Relaxed structures: SrCaSi

In SrCaSi, one Si atom in 9 (next to 6 Ca and 3 Sr) was replaced by Zn or Ga. All runs used one cell of 27 atoms, in which the atoms and the lattice relaxed.

SrCaSi (P31m), relaxed in SOGGA (VASP):
{"group": "P31m", "cell": {"a": 7.979, "c": 4.764}, "sites": [["Ca", "3c", 0, 0.2552, 0.4998], ["Si", "1a", 0, 0, 0.9996], ["Si", "2b", "1/3", "2/3", 0.5007], ["Sr", "3c", 0, 0.5802, 0.9998]]}

Zn substituting for Si (next to 6 Ca and 3 Sr) in SrCaSi (P31m), 1 in 9, spin-polarized, relaxed in PBEsol (GPAW):
{"group": "R3m", "cell": {"a": 13.884, "c": 14.401}, "sites": [["Ca", "9b", 0.1696, 0.0848, 0.5006], ["Ca", "9b", 0.1719, 0.0859, 0.1681], ["Ca", "9b", 0.172, 0.086, 0.8315], ["Si", "3a", 0, 0, 0.3343], ["Si", "3a", 0, 0, 0.6661], ["Si", "18c", 0.0013, 0.3342, 0.1665], ["Sr", "9b", 0.0518, 0.5259, 0.3332], ["Sr", "9b", 0.0537, 0.5268, 0.667], ["Sr", "9b", 0.0548, 0.5274, 0.9999], ["Zn", "3a", 0, 0, 0.9999]]}

Zn substituting for Si (next to 6 Ca and 3 Sr) in SrCaSi (P31m), 1 in 9, spin-polarized, relaxed in SOGGA (VASP):
{"group": "R3m", "cell": {"a": 13.853, "c": 14.377}, "sites": [["Ca", "9b", 0.1694, 0.0847, 0.5007], ["Ca", "9b", 0.1718, 0.0859, 0.1683], ["Ca", "9b", 0.1719, 0.086, 0.8313], ["Si", "3a", 0, 0, 0.3344], ["Si", "3a", 0, 0, 0.6661], ["Si", "18c", 0.0013, 0.3342, 0.1664], ["Sr", "9b", 0.0516, 0.5258, 0.3332], ["Sr", "9b", 0.0532, 0.5266, 0.6671], ["Sr", "9b", 0.0545, 0.5272, 0.9999], ["Zn", "3a", 0, 0, 0.9999]]}

Ga substituting for Si (next to 6 Ca and 3 Sr) in SrCaSi (P31m), 1 in 9, spin-polarized, relaxed in PBEsol (GPAW) (doubtful: the k-mesh, or the interpolation on it, may be too coarse):
{"group": "R3m", "cell": {"a": 13.872, "c": 14.407}, "sites": [["Ca", "9b", 0.1696, 0.0848, 0.5003], ["Ca", "9b", 0.1697, 0.0849, 0.831], ["Ca", "9b", 0.1701, 0.085, 0.1687], ["Ga", "3a", 0, 0, 0.9998], ["Si", "3a", 0, 0, 0.3353], ["Si", "3a", 0, 0, 0.6651], ["Si", "18c", 0.0009, 0.3339, 0.1665], ["Sr", "9b", 0.0494, 0.5247, 0.3329], ["Sr", "9b", 0.0534, 0.5267, 0.0006], ["Sr", "9b", 0.0548, 0.5274, 0.6666]]}

Ga substituting for Si (next to 6 Ca and 3 Sr) in SrCaSi (P31m), 1 in 9, spin-polarized, relaxed in SOGGA (VASP) (doubtful: the k-mesh, or the interpolation on it, may be too coarse):
{"group": "R3m", "cell": {"a": 13.85, "c": 14.353}, "sites": [["Ca", "9b", 0.1693, 0.0847, 0.5002], ["Ca", "9b", 0.1695, 0.0847, 0.8312], ["Ca", "9b", 0.1698, 0.0849, 0.1687], ["Ga", "3a", 0, 0, 0.9999], ["Si", "3a", 0, 0, 0.3353], ["Si", "3a", 0, 0, 0.6651], ["Si", "18c", 0.0009, 0.3339, 0.1665], ["Sr", "9b", 0.0491, 0.5246, 0.333], ["Sr", "9b", 0.0529, 0.5265, 0.0005], ["Sr", "9b", 0.0547, 0.5273, 0.6666]]}

Ga substituting for Si (next to 6 Ca and 3 Sr) in SrCaSi (P31m), 1 in 9, spin-polarized, relaxed in r2SCAN (VASP) (doubtful: the k-mesh, or the interpolation on it, may be too coarse):
{"group": "R3m", "cell": {"a": 14.027, "c": 14.557}, "sites": [["Ca", "9b", 0.1703, 0.0852, 0.8312], ["Ca", "9b", 0.1704, 0.0852, 0.5005], ["Ca", "9b", 0.1708, 0.0854, 0.1684], ["Ga", "3a", 0, 0, 0.9997], ["Si", "3a", 0, 0, 0.3353], ["Si", "3a", 0, 0, 0.665], ["Si", "18c", 0.0008, 0.3338, 0.1666], ["Sr", "9b", 0.0504, 0.5252, 0.3329], ["Sr", "9b", 0.0546, 0.5273, 0.0006], ["Sr", "9b", 0.0559, 0.5279, 0.6667]]}
